BePb3S3Se (R3m)

This crystal was derived from BeZn3S3Se (R3m; itself made from BeZn3S4 by substitution) by replacing Zn by Pb.

Method
VASP relaxed the cell in PBEsol, with PBE PAW potentials (Be, S, Se, Pb_d), a 450 eV cutoff, Gaussian smearing of 0.02 eV. That geometry also served for the hybrid HSE06 (VASP). A copy was also relaxed with the machine-learned potential PET-OMAD-S.

Computing times, on virtual CPUs of a shared server
Method | k-points | One run
PBEsol (VASP) | 7×7×7 | 5 min on 1 CPU
HSE06 (VASP) | 4×4×4 | 10 min on 6 CPUs
PET-OMAD-S | n/a | under 1 s on 1 CPU
One run is the wall time to compute the 8-atom cell from scratch, at fixed geometry with those k-points, plus any analysis of its bands, orbitals and charges, which differs between methods.

The cell's proportions changed by 42% as it relaxed. A machine-learned potential finds that this structure, once disturbed, distorts and gains at least 161 meV per atom. The HSE06 k-mesh misses a band edge, which was reached by a step of 0.11 eV along the PBEsol bands. Spin-orbit coupling is left out of the properties listed below, though the crystal holds Pb. The formation energy's elemental references include the S8 molecule.

Structure
The crystal is trigonal (R3m). Its primitive cell in POSCAR format:
BePb3S3Se
1.0
1.8942 3.2809 0
-3.7885 0 0
0 -2.1873 17.6697
Be S Pb Se
1 3 3 1
Direct
0.4953 0.7476 0.2429
0.3672 0.1836 0.5508
0.8437 0.4218 0.2655
0.4118 0.7059 0.1178
0.0207 0.0104 0.0311
0.494 0.247 0.741
0.9758 0.4879 0.4636
0.8915 0.9458 0.8373

Properties
Property | PBEsol | HSE06 | PET-OMAD-S
Band gap (eV) | 0.41 | 0.91 | n/a
Formation energy (eV/atom) | −0.392 | n/a | −0.401
Volume per atom (Å³) | 27.45 | n/a | 27.45
Harmonic-mean electron mass (m_e) | 0.607 | n/a | n/a

In PBEsol the gap is indirect; the valence edge is mainly S p; the conduction edge is mainly Pb p and S p. Local-orbital RPBE in the program SIESTA disagrees on the volume per atom, giving 30.98 Å³.

Stability
At 0 K, PET-OMAD-S finds a vibration that is very soft or unstable.